Cubic CuGeBi from first principles

This crystal was derived from AgSnBi (F-43m) by replacing Ag by Cu, then replacing Sn by Ge.

How was it computed?
Our DFT code relaxed the cell in PBEsol, with our DFT code's soft PAW datasets, plane waves to 420 eV, Gaussian smearing of 0.1 eV. A copy was also relaxed with the hybrid HSE06 (our DFT code), the machine-learned potential PET-OMat-S and r2SCAN (VASP).

Computing times, on virtual CPUs of a shared AMD EPYC server
Method | k-points | One run
PBEsol (our DFT code) | 10×10×10 | 14 s on 1 CPU
TASK (VASP) | 10×10×10 | not given
r2SCAN (VASP) | 10×10×10 | not given
M06-SX (VASP) | 6×6×6 | not given
HSE06 (our DFT code) | 10×10×10 | 45 s on 6 CPUs
PET-OMat-S | n/a | under 1 s on 1 CPU
One run is the wall time to compute the 3-atom cell from scratch, at fixed geometry with those k-points, plus any analysis of its bands, orbitals and charges, which differs between methods.

A machine-learned potential finds that this structure, once disturbed, distorts and gains at least 32 meV per atom. The Fermi velocity is from interpolated bands, which at times puts it 10 to 20% too low. HSE06 tends to make a metal's bands too wide and its moments too large, so a GGA is often nearer to measurement. The density of states is a broadened average over interpolated bands, and can be 20% or more from the value at the Fermi level itself.

What does the calculation predict?
Property | PBEsol | HSE06 | PET-OMat-S | r2SCAN
Formation energy (eV/atom) | 0.168 | 0.215 | 0.184 | 0.267
Volume per atom (Å³) | 21.21 | 21.87 | 22.17 | 21.65
Density of states at E_F (states/eV per atom) | 0.32 | 0.26 | n/a | 0.30
Highest phonon at Γ (cm⁻¹) | 129 | 123 | 124 | 122
Mean Fermi velocity (10⁵ m/s) | 7.0 | 7.1 | n/a | 6.7

It has no band gap in PBEsol. It has none in HSE06 either.

What is known of its stability?
At 0 K, PBEsol finds almost no stiffness against one strain, though PBEsol in the program GPAW finds no imaginary vibration at the zone centre. In PBEsol it is unstable against its elements.

Where are the atoms?
The crystal is cubic (F-43m). Its primitive cell in POSCAR format:
CuGeBi
1.0
0 3.1686 3.1686
3.1686 0 3.1686
3.1686 3.1686 0
Cu Ge Bi
1 1 1
Direct
0 0 0
0.75 0.75 0.75
0.25 0.25 0.25